Monoclinic ZrTa2NiSi4 from first principles

This crystal was modelled from ZrTi2NiSi4 (Pm; itself made from TiSi by substitution) by replacing Ti by Ta.

How was it computed?
r2SCAN: meta-GGA DFT (VASP), gave the structure
PBEsol: plane-wave DFT (VASP), relaxed for itself
SevenNet-0: machine-learned potential, relaxed for itself

Computing times, on virtual CPUs of a shared Intel Xeon server
Method | k-points | One run
r2SCAN (VASP) | 8×11×6 | 3.8 min on 6 CPUs
PBEsol (VASP) | 8×11×6 | 2.5 min on 2 CPUs
LAK (VASP) | 8×11×6 | 14 min on 2 CPUs
SevenNet-0 | n/a | under 1 s on 1 CPU
One run is the wall time to compute the 8-atom cell from scratch, at fixed geometry with those k-points, plus any analysis of its bands, orbitals and charges, which differs between methods.

The properties listed below are for a state with no moment on Ni. The density of states is a broadened average over interpolated bands, and can be 20% or more from the value at the Fermi level itself.

What does the calculation predict?
Property | Method and value
Formation energy (eV/atom) | r2SCAN gives −0.446, PBEsol gives −0.504, SevenNet-0 gives −0.563
Volume per atom (Å³) | r2SCAN gives 15.62, PBEsol gives 15.29, SevenNet-0 gives 15.81
Bulk modulus (GPa) | SevenNet-0 gives 145
Density of states within 0.4 eV of E_F (states/eV per atom) | r2SCAN gives 0.34, PBEsol gives 0.37

It has no band gap in r2SCAN.

What is known of its stability?
At 0 K, SevenNet-0 finds it unstable, with imaginary vibration in a supercell of 64 atoms (down to 83i cm⁻¹).

Where are the atoms?
Monoclinic, Pm (No. 6), with a = 4.902 Å, b = 3.681 Å, c = 7.028 Å, β = 99.8°
Si 1b (0.911, 1/2, 0.448), 1a (0.215, 0, 0.523), 1a (0.291, 0, 0.008), 1b (0.569, 1/2, 0.931)
Ta 1b (0.390, 1/2, 0.291), 1a (0.844, 0, 0.176)
Ni 1b (0.041, 1/2, 0.946)
Zr 1a (0.737, 0, 0.676)